Relaxed structures: MnBi2GeS6

In MnBi2GeS6, one Bi atom in 6 (site 1 of 2) was replaced by Mg, Cd or Sb. All runs used one cell of 30 atoms, in which the atoms and the lattice relaxed.

Mg substituting for Bi (site 1 of 2) in MnBi2GeS6 (R3), 1 in 6, spin-polarized, not the ground state, relaxed in r2SCAN (doubtful: the run may have ended in a false, metastable or unconverged electronic or spin state):
30
Lattice="-6.6285 0 0 3.3142 -5.7404 0 0 0 17.3912" pbc="T T T"
Mg 0 0 0.021
S -4.478 -3.566 1.009
S -1.301 -2.095 1.009
S -4.164 -0.079 1.009
Ge 0 -3.827 1.993
Bi -3.314 -1.913 2.974
S 1.379 -5.406 4.112
S -2.057 -4.232 4.112
S 0.678 -1.843 4.112
Mn 0 0 5.385
Bi 0 -3.827 5.785
S -3.972 -3.983 6.973
S -1.193 -1.448 6.973
S -4.778 -0.309 6.973
Ge -3.314 -1.913 7.99
Bi 0 0 9.042
S 0.601 -5.684 9.951
S -1.909 -3.419 9.951
S 1.308 -2.377 9.951
Mn 0 -3.827 11.243
Bi -3.314 -1.913 11.736
S -1.268 -5.307 12.781
S 1.916 -4.185 12.781
S -0.648 -1.989 12.781
Ge 0 0 14.102
Bi 0 -3.827 14.774
S -2.648 -3.957 15.623
S -5.417 -1.469 15.623
S -1.878 -0.315 15.623
Mn -3.314 -1.913 16.807

Mg substituting for Bi (site 1 of 2) in MnBi2GeS6 (R3), 1 in 6, spin-polarized, not the ground state, relaxed in PBEsol:
30
Lattice="-6.5518 0 0 3.2759 -5.674 0 0 0 16.9048" pbc="T T T"
Mg 0 0 0.051
S -4.334 -3.481 1.023
S -1.37 -2.013 1.023
S -4.124 -0.18 1.023
Ge 0 -3.783 2.057
Bi -3.276 -1.891 3.026
S 1.387 -5.253 3.936
S -1.967 -4.248 3.936
S 0.58 -1.847 3.936
Mn 0 0 5.148
Bi 0 -3.783 5.74
S -3.889 -3.954 6.688
S -1.183 -1.391 6.688
S -4.756 -0.329 6.688
Ge -3.276 -1.891 7.816
Bi 0 0 8.781
S 0.576 -5.622 9.613
S -1.881 -3.362 9.613
S 1.305 -2.364 9.613
Mn 0 -3.783 10.856
Bi -3.276 -1.891 11.46
S -1.195 -5.191 12.349
S 1.818 -4.113 12.349
S -0.622 -2.043 12.349
Ge 0 0 13.587
Bi 0 -3.783 14.442
S -2.643 -3.774 15.294
S -5.223 -1.498 15.294
S -1.962 -0.402 15.294
Mn -3.276 -1.891 16.443

Cd substituting for Bi (site 1 of 2) in MnBi2GeS6 (R3), 1 in 6, spin-polarized, not the ground state, relaxed in r2SCAN (doubtful: the run may have ended in a false, metastable or unconverged electronic or spin state):
30
Lattice="-6.6503 0 0 3.3251 -5.7593 0 0 0 17.3565" pbc="T T T"
Cd 0 0 0.199
S -4.522 -3.513 1.024
S -1.347 -2.159 1.024
S -4.107 -0.087 1.024
Ge 0 -3.84 2.038
Bi -3.325 -1.92 3.004
S 1.389 -5.415 4.116
S -2.059 -4.255 4.116
S 0.67 -1.849 4.116
Mn 0 0 5.386
Bi 0 -3.84 5.794
S -3.985 -3.998 6.965
S -1.195 -1.452 6.965
S -4.795 -0.309 6.965
Ge -3.325 -1.92 7.992
Bi 0 0 9.032
S 0.601 -5.712 9.915
S -1.922 -3.424 9.915
S 1.321 -2.383 9.915
Mn 0 -3.84 11.197
Bi -3.325 -1.92 11.716
S -1.278 -5.321 12.718
S 1.922 -4.206 12.718
S -0.644 -1.992 12.718
Ge 0 0 14.081
Bi 0 -3.84 14.701
S -2.654 -3.949 15.537
S -5.418 -1.486 15.537
S -1.903 -0.324 15.537
Mn -3.325 -1.92 16.728

Cd substituting for Bi (site 1 of 2) in MnBi2GeS6 (R3), 1 in 6, spin-polarized, not the ground state, relaxed in PBEsol:
30
Lattice="-6.5763 0 0 3.2882 -5.6953 0 0 0 16.8377" pbc="T T T"
Cd 0 0 0.2
S -4.358 -3.433 1.026
S -1.425 -2.057 1.026
S -4.082 -0.205 1.026
Ge 0 -3.797 2.06
Bi -3.288 -1.898 3.06
S 1.401 -5.261 3.914
S -1.969 -4.278 3.914
S 0.568 -1.851 3.914
Mn 0 0 5.133
Bi 0 -3.797 5.716
S -3.905 -3.969 6.662
S -1.187 -1.397 6.662
S -4.773 -0.329 6.662
Ge -3.288 -1.898 7.792
Bi 0 0 8.749
S 0.583 -5.651 9.577
S -1.897 -3.375 9.577
S 1.314 -2.365 9.577
Mn 0 -3.797 10.803
Bi -3.288 -1.898 11.433
S -1.204 -5.206 12.29
S 1.822 -4.135 12.29
S -0.618 -2.05 12.29
Ge 0 0 13.543
Bi 0 -3.797 14.367
S -2.656 -3.762 15.183
S -5.218 -1.514 15.183
S -1.991 -0.419 15.183
Mn -3.288 -1.898 16.326

Sb substituting for Bi (site 1 of 2) in MnBi2GeS6 (R3), 1 in 6, spin-polarized, not the ground state, relaxed in r2SCAN (doubtful):
30
Lattice="-6.7577 0 0 3.3788 -5.8523 0 0 0 17.1105" pbc="T T T"
Sb 0 0 0.095
S -4.742 -3.477 1.125
S -1.375 -2.368 1.125
S -4.019 -0.007 1.125
Ge 0 -3.902 2.338
Bi -3.379 -1.951 2.972
S 1.215 -5.386 3.97
S -1.893 -4.212 3.97
S 0.678 -2.107 3.97
Mn 0 0 5.059
Bi 0 -3.902 5.886
S -3.984 -3.91 6.835
S -1.379 -1.495 6.835
S -4.773 -0.447 6.835
Ge -3.379 -1.951 8.057
Bi 0 0 8.679
S -2.153 -3.432 9.686
S -5.274 -2.272 9.686
S -2.709 -0.149 9.686
Mn 0 -3.902 10.804
Bi -3.379 -1.951 11.595
S -1.369 -5.396 12.573
S 1.979 -4.34 12.573
S -0.61 -1.969 12.573
Ge 0 0 13.773
Bi 0 -3.902 14.433
S -2.723 -4.066 15.426
S -5.538 -1.461 15.426
S -1.875 -0.326 15.426
Mn -3.379 -1.951 16.576

Sb substituting for Bi (site 1 of 2) in MnBi2GeS6 (R3), 1 in 6, spin-polarized, not the ground state, relaxed in PBEsol (doubtful):
30
Lattice="-6.6081 0 0 3.3041 -5.7228 0 0 0 17.1378" pbc="T T T"
S -4.442 -3.376 1.081
S -1.463 -2.158 1.081
S -4.007 -0.188 1.081
Ge 0 -3.815 2.165
Bi -3.304 -1.908 3.155
S 1.414 -5.321 4.025
S -2.011 -4.287 4.025
S 0.597 -1.838 4.025
Mn 0 0 5.257
Bi 0 -3.815 5.797
S -3.935 -3.99 6.774
S -1.186 -1.413 6.774
S -4.792 -0.32 6.774
Ge -3.304 -1.908 7.889
Bi 0 0 8.851
S 0.604 -5.64 9.749
S -1.882 -3.426 9.749
S 1.278 -2.38 9.749
Mn 0 -3.815 10.995
Bi -3.304 -1.908 11.5
S -1.172 -5.234 12.512
S 1.815 -4.121 12.512
S -0.643 -2.09 12.512
Ge 0 0 13.601
Bi 0 -3.815 14.594
S -2.708 -3.754 15.512
S -5.201 -1.501 15.512
S -2.003 -0.468 15.512
Mn -3.304 -1.908 16.76
Sb 0 0 17.128

Sb substituting for Bi (site 1 of 2) in MnBi2GeS6 (R3), 1 in 6, spin-polarized, not the ground state, relaxed in HSE06:
30
Lattice="-6.7666 0 0 3.3833 -5.8601 0 0 0 17.1693" pbc="T T T"
Sb 0 0 0.069
S -0.636 -5.856 1.158
S 2.006 -3.483 1.158
S -1.37 -2.381 1.158
Ge 0 -3.907 2.359
Bi -3.383 -1.953 2.936
S 1.184 -5.384 3.983
S -1.872 -4.194 3.983
S 0.687 -2.142 3.983
Mn 0 0 5.039
Bi 0 -3.907 5.871
S -3.991 -3.904 6.889
S -1.39 -1.505 6.889
S -4.768 -0.452 6.889
Ge -3.383 -1.953 8.099
Bi 0 0 8.663
S -2.193 -3.428 9.725
S -5.256 -2.247 9.725
S -2.701 -0.185 9.725
Mn 0 -3.907 10.798
Bi -3.383 -1.953 11.61
S -1.381 -5.409 12.646
S 1.991 -4.352 12.646
S -0.61 -1.96 12.646
Ge 0 0 13.837
Bi 0 -3.907 14.436
S -2.719 -4.105 15.48
S -5.579 -1.453 15.48
S -1.852 -0.302 15.48
Mn -3.383 -1.953 16.61
